Computed properties of CuAsO2 (R-3m)

This crystal was built from CuSbO2 (R-3m; itself made from MgO by substitution) by replacing Sb by As.

Method
Structure relaxed by r2SCAN in our DFT code. Relaxed separately: PBEsol (our DFT code), the machine-learned potential MACE-MPA-0 and optB88-vdW (VASP).

Computing times, on virtual CPUs of a shared Intel Xeon (Granite Rapids) server
Method | k-points | One run
r2SCAN (our DFT code) | 12×12×12 | 89 s on 1 CPU
r2SCAN (GPAW) | 12×12×12 | not given
PBEsol (our DFT code) | 12×12×12 | 42 s on 1 CPU
optB88-vdW (VASP) | 12×12×12 | not given
LAK (VASP) | 12×12×12 | not given
MACE-MPA-0 | n/a | under 1 s on 1 CPU
One run is the wall time to compute the 4-atom cell from scratch, at fixed geometry with those k-points, plus any analysis of its bands, orbitals and charges, which differs between methods.

A machine-learned potential finds that this structure, once disturbed, distorts and gains at least 403 meV per atom. The Fermi velocity is from interpolated bands, which at times puts it 10 to 20% too low. The density of states is a broadened average over interpolated bands, and can be 20% or more from the value at the Fermi level itself.

Structure
The crystal is trigonal, R-3m (No. 166, hexagonal axes), with a = 3.239 Å, c = 14.765 Å. Its sites are O 6c (0, 0, 0.2518); Cu 3b (0, 0, 1/2); As 3a (0, 0, 0).

Properties
Property | Method and value
Formation energy (eV/atom) | r2SCAN gives −0.320, PBEsol gives −0.390, MACE-MPA-0 gives −0.444
Volume per atom (Å³) | r2SCAN gives 11.18, PBEsol gives 10.93, MACE-MPA-0 gives 11.88, optB88-vdW gives 11.50
Density of states at E_F (states/eV per atom) | r2SCAN gives 0.27, PBEsol gives 0.27, optB88-vdW gives 0.29
Highest phonon at Γ (cm⁻¹) | PBEsol gives 376, MACE-MPA-0 gives 288
Mean Fermi velocity (10⁵ m/s) | r2SCAN gives 3.0, PBEsol gives 3.1, optB88-vdW gives 2.8

It has no band gap in r2SCAN, and the states at the Fermi level are mainly Cu d and O p. Local-orbital LDA in the program SIESTA disagrees on the formation energy, giving −0.736 eV/atom.

Stability
At 0 K, PBEsol finds it unstable against strain.